Sr2Co4CuSb3 (P-4m2)

This crystal was built from Sr2Rh4CuSb3 (P-4m2) by replacing Rh by Co.

Method
We optimised the atoms and lattice with plane-wave r2SCAN in VASP, keeping the symmetry. For comparison we relaxed it with PBEsol (GPAW) and the machine-learned potential SevenNet-l3i5.

Computing times, on virtual CPUs of a shared Intel Xeon server
Method | k-points | One run
r2SCAN (VASP) | 7×7×3 | not given
PBEsol (GPAW) | 7×7×3 | 3.8 min on 8 CPUs
SevenNet-l3i5 | n/a | under 1 s on 1 CPU
PBEsol+DMFT (w2dynamics) | 8×8×4 | not given
One run is the wall time to compute the 10-atom cell from scratch, at fixed geometry with those k-points, plus any analysis of its bands, orbitals and charges, which differs between methods. DMFT's k-points and times are for primitive cells, which can have fewer atoms, and one run covers its bands and all the iterations of its loop.

r2SCAN tends to overstate a metal's moments. The density of states is a broadened average over interpolated bands, and can be 20% or more from the value at the Fermi level itself. Bulk Sr2Co4CuSb3 was computed with parallel spins. At its relaxed geometry under PBEsol, one antiparallel start ends within 15 meV per magnetic atom, so the true order is left open. That test may not hold for r2SCAN, which finds much larger moments.

Structure
The crystal is tetragonal, P-4m2 (No. 115), with a = 4.370 Å, c = 10.423 Å. Its sites are Cu 1c (1/2, 1/2, 1/2); Sr 2g (0, 1/2, 0.2490); Co 1a (0, 0, 0), 1b (1/2, 1/2, 0), 2g (1/2, 0, 0.3763); Sb 1d (0, 0, 1/2), 2g (1/2, 0, 0.1229).

Properties
Property | r2SCAN | PBEsol | SevenNet-l3i5
Formation energy (eV/atom) | −0.210 | −0.237 | −0.243
Spin moment per atom (μB) | 0.47 | 0.05 | n/a
Volume per atom (Å³) | 19.91 | 18.67 | 19.51
Bulk modulus (GPa) | n/a | n/a | 75
Density of states at E_F (states/eV per atom) | 0.57 | 0.96 | n/a

It has no band gap in r2SCAN, and the states at the Fermi level are mainly Co d. The hybrid HSE06 in the program VASP has no result, as it failed a test of convergence. Dynamical mean-field theory (PBEsol+DMFT in w2dynamics; U = 7.3 eV and J = 0.88 eV on Co d; a static U of 2 eV on Sb p) describes the paramagnet at 600 K. Such results depend on U and J, and some true Mott insulators stay metals. The paramagnet is a Fermi liquid. It has a mass enhancement of 2.1 and unscreened d moments of up to 0.8 μB.

Stability
At 0 K, SevenNet-l3i5 finds no imaginary vibration in a supercell of 40 atoms.